Crystal record: SrPt3O6 (Cmmm)

SrPt3O6 was built from CaPt3O6 (Cmmm; itself made from MgPt3O6 by substitution) by replacing Ca by Sr.

GPAW relaxed the cell in PBEsol, with GPAW's PBE PAW data sets, plane waves to 800 eV, Gaussian smearing of 0.1 eV. That geometry also served for LAK (VASP). A copy was also relaxed with the machine-learned potential MACE-MPA-0.

Computing times, on virtual CPUs of a shared server
Method | k-points | One run
PBEsol (GPAW) | 6×6×11 | 2.6 min on 6 CPUs
LAK (VASP) | 6×6×11 | not given
MACE-MPA-0 | n/a | under 1 s on 1 CPU
One run is the wall time to compute the 10-atom cell from scratch, at fixed geometry with those k-points, plus any analysis of its bands, orbitals and charges, which differs between methods.

The density of states is a broadened average over interpolated bands, and can be 20% or more from the value at the Fermi level itself. Spin-orbit coupling is left out of the properties listed below, though the crystal holds Pt.

Band gap (eV): PBEsol gives 0.00, LAK gives 0.14
Formation energy (eV/atom): PBEsol gives −1.075, MACE-MPA-0 gives −1.174
Volume per atom (Å³): PBEsol gives 12.24, MACE-MPA-0 gives 12.73
Bulk modulus (GPa): MACE-MPA-0 gives 166
Density of states at E_F (states/eV per atom): PBEsol gives 0.16

It has no band gap in PBEsol, and the states at the Fermi level are mainly Pt d and O p.

At 0 K, MACE-MPA-0 finds no imaginary vibration in a supercell of 20 atoms.

Orthorhombic, Cmmm (No. 65), with a = 7.295 Å, b = 10.315 Å, c = 3.253 Å
O 8p (0.200, 0.1321, 0), 4j (0, 0.3285, 1/2)
Sr 2b (0, 1/2, 0)
Pt 4f (1/4, 1/4, 1/2), 2a (0, 0, 0)